Computed properties of Mg2Sn3ZnO6 (Pm)

The starting structure is that of SnO (P4/nmm), with 1/6 of the Sn replaced by Zn and 1/3 of the Sn replaced by Mg in one ordered arrangement.

Structure relaxed by r2SCAN+rVV10 in the program VASP. Also run on that structure: the hybrid HSE06 (VASP) and the hybrid TPSSh (VASP). Relaxed separately: rev-vdW-DF2 (VASP).

Computing times, on virtual CPUs of a shared Intel Xeon server
Method | k-points | One run
r2SCAN+rVV10 (VASP) | 6×9×3 | 5 min on 8 CPUs
rev-vdW-DF2 (VASP) | 6×9×3 | 2.6 min on 6 CPUs
r2SCAN-L (VASP) | 6×9×3 | 8.8 min on 2 CPUs
r2SCAN (VASP) | 6×9×3 | 13 min on 2 CPUs
TPSSh (VASP) | 4×5×2 | 8.6 min on 16 CPUs
HSE06 (VASP) | 4×5×2 | 9.4 min on 16 CPUs
HSE06+BSE (VASP) | 6×9×3 | 60 min on 16 CPUs
One run is the wall time to compute the 12-atom cell from scratch, at fixed geometry with those k-points, plus any analysis of its bands, orbitals and charges, which differs between methods. The time of a method with +BSE in its name includes its semilocal bands and screening, but not the run whose gap it borrows.

The TPSSh k-mesh misses a band edge, which was reached by a step of 0.57 eV along the r2SCAN+rVV10 bands. Optical values are for the mean permittivity over polarisations, from direct transitions, broadened by 0.1 eV or more, and lack excitons, local fields and phonons. They have a k-mesh of their own (10×14×4), which can leave them a few per cent off. For HSE06 and TPSSh they come from the transitions of r2SCAN+rVV10, all moved by the difference between the direct gaps, which can jump by a few tenths of an eV where that gap changes its k-point or its bands. The onset of absorption is not the band gap. In tests on known crystals, it was typically 23% too low in PBEsol and 8% too low in r2SCAN, but 9% too high with the hybrid HSE06. In tests on transparent crystals, the index at 589 nm was typically 11% too high in PBEsol and 6% too high in r2SCAN, and 3 or 4% off with the hybrid HSE06. TPSSh is a global hybrid on the meta-GGA TPSS.

Property | r2SCAN+rVV10 | HSE06 | rev-vdW-DF2 | TPSSh
Band gap (eV) | 1.32 | 1.85 | 1.39 | 1.78
Formation energy (eV/atom) | −1.825 | n/a | −1.771 | n/a
Volume per atom (Å³) | 15.44 | n/a | 16.09 | n/a
Onset of strong absorption (10 per μm), in eV | 2.14 | 2.63 | 2.07 | 2.57
Reflectance at 589 nm (%) | 25.4 | 19.0 | 27.5 | 19.7
Refractive index at 589 nm | 2.98 | 2.55 | 3.10 | 2.59

In r2SCAN+rVV10 the gap is indirect; the valence edge is mainly O p and Sn s.

The crystal is monoclinic (Pm). Its primitive cell in fractional coordinates:
a, b, c = 4.899, 3.453, 10.953 Å; α, β, γ = 90°, 89.9°, 90°
O 0.8094 0.5 0.1629
O 0.0765 0 0.0118
O 0.374 0.5 0.4738
O 0.7512 0 0.3561
O 0.1225 0.5 0.8242
O 0.3235 0 0.664
Mg 0.8946 0.5 0.982
Mg 0.5696 0.5 0.3134
Zn 0.5788 0 0.5184
Sn 0.3642 0 0.8651
Sn 0.0538 0 0.2141
Sn 0.0818 0.5 0.6143

Mg has 4 O at 1.97 to 2.06 Å; Zn has 4 O at 1.97 to 2.06 Å; Sn has 4 O at 2.10 to 2.31 Å.